Relaxed structures: GaYSb2

In GaYSb2, every Sb atom was replaced by P, As or Bi. Each began in the structure of GaYSb2, and the atoms and the lattice relaxed within its symmetry.

GaYAs2 (P3m1), held on the lattice of GaYSb2, relaxed in PBE (VASP):
{"group": "P3m1", "cell": {"a": 4.573, "c": 7.993}, "sites": [["As", "1a", 0, 0, 0.3943], ["As", "1b", "1/3", "2/3", 0.8546], ["Ga", "1b", "1/3", "2/3", 0.509], ["Y", "1a", 0, 0, 0.9921]]}
